Relaxed structures: SrIrCoSi2

Films of SrIrCoSi2 with (100) faces were cut to different thicknesses. Each has the bulk's composition, and bare surfaces. The in-plane lattice was held at the bulk's, and all atoms relaxed.

SrIrCoSi2 (I-4m2), relaxed in PBEsol (VASP):
{"group": "I-4m2", "cell": {"a": 4.012, "c": 10.394}, "sites": [["Co", "2c", 0, 0.5, 0.25], ["Ir", "2d", 0, 0.5, 0.75], ["Si", "4e", 0, 0, 0.3657], ["Sr", "2a", 0, 0, 0]]}

The (100) surface of SrIrCoSi2 (I-4m2), 4.0 Å film, relaxed in r2SCAN (VASP):
10
Lattice="4.0309 0 0 0 10.6254 0 0 0 15.0061" pbc="T T F"
Sr 2.015 5.396 6.34
Si 2.015 1.33 6.455
Si 2.015 9.308 6.538
Co 0 2.369 6.768
Ir 0 8.161 6.76
Ir 2.015 2.848 8.246
Co 2.015 7.681 8.238
Si 0 3.995 8.468
Si 0 6.643 8.551
Sr 0 0.083 8.666

The (100) surface of SrIrCoSi2 (I-4m2), 4.0 Å film, relaxed in PBEsol (VASP):
10
Lattice="4.0122 0 0 0 10.3939 0 0 0 15.0061" pbc="T T F"
Si 2.006 1.296 6.43
Sr 2.006 5.227 6.355
Si 2.006 9.143 6.453
Ir 0 7.972 6.74
Co 0 2.346 6.828
Co 2.006 7.543 8.179
Ir 2.006 2.775 8.266
Si 0 3.947 8.553
Si 0 6.493 8.576
Sr 0 0.03 8.651

The (100) surface of SrIrCoSi2 (I-4m2), 6.0 Å film, relaxed in r2SCAN (VASP):
15
Lattice="4.0309 0 0 0 10.6254 0 0 0 17.0122" pbc="T T F"
Sr 2.015 5.327 6.155
Si 2.015 1.818 6.395
Si 2.015 8.909 6.455
Ir 0 7.89 6.692
Co 0 2.646 6.779
Sr 0 0.019 8.506
Ir 2.015 2.885 8.506
Si 0 4.085 8.506
Si 0 6.496 8.506
Co 2.015 7.711 8.506
Co 0 2.646 10.233
Ir 0 7.89 10.32
Si 2.015 1.818 10.618
Si 2.015 8.909 10.557
Sr 2.015 5.327 10.857

The (100) surface of SrIrCoSi2 (I-4m2), 6.0 Å film, relaxed in PBEsol (VASP):
15
Lattice="4.0122 0 0 0 10.3939 0 0 0 17.0122" pbc="T T F"
Sr 2.006 5.211 6.214
Si 2.006 1.615 6.42
Si 2.006 8.859 6.455
Ir 0 7.791 6.688
Co 0 2.532 6.779
Sr 0 0.007 8.506
Ir 2.006 2.748 8.506
Si 0 3.972 8.506
Si 0 6.396 8.506
Co 2.006 7.618 8.506
Co 0 2.532 10.233
Ir 0 7.791 10.324
Si 2.006 1.615 10.592
Si 2.006 8.859 10.557
Sr 2.006 5.211 10.798

The (100) surface of SrIrCoSi2 (I-4m2), 8.0 Å film, relaxed in r2SCAN (VASP):
20
Lattice="4.0309 0 0 0 10.6254 0 0 0 19.0183" pbc="T T F"
Sr 2.015 5.329 6.157
Si 2.015 2.172 6.321
Si 2.015 8.609 6.32
Ir 0 7.686 6.749
Co 0 2.833 6.856
Sr 0 0.017 7.954
Ir 2.015 2.835 8.603
Co 2.015 7.764 8.57
Si 0 6.539 8.736
Si 0 4.031 8.779
Si 2.015 9.344 10.239
Si 2.015 1.226 10.282
Co 0 2.451 10.448
Ir 0 8.148 10.415
Sr 2.015 5.33 11.064
Co 2.015 8.146 12.162
Ir 2.015 2.373 12.269
Si 0 3.296 12.698
Si 0 7.484 12.698
Sr 0 0.016 12.861

The (100) surface of SrIrCoSi2 (I-4m2), 8.0 Å film, relaxed in PBEsol (VASP):
20
Lattice="4.0122 0 0 0 10.3939 0 0 0 19.0183" pbc="T T F"
Sr 2.006 5.198 6.182
Si 2.006 2.004 6.324
Si 2.006 8.535 6.313
Ir 0 7.565 6.715
Co 0 2.742 6.838
Sr 0 0.012 8.04
Co 2.006 7.622 8.545
Ir 2.006 2.745 8.585
Si 0 6.408 8.694
Si 0 3.941 8.753
Si 2.006 1.211 10.324
Si 2.006 9.138 10.265
Ir 0 7.942 10.433
Co 0 2.425 10.473
Sr 2.006 5.209 10.978
Co 2.006 7.939 12.18
Ir 2.006 2.368 12.303
Si 0 3.338 12.705
Si 0 7.201 12.695
Sr 0 0.001 12.837
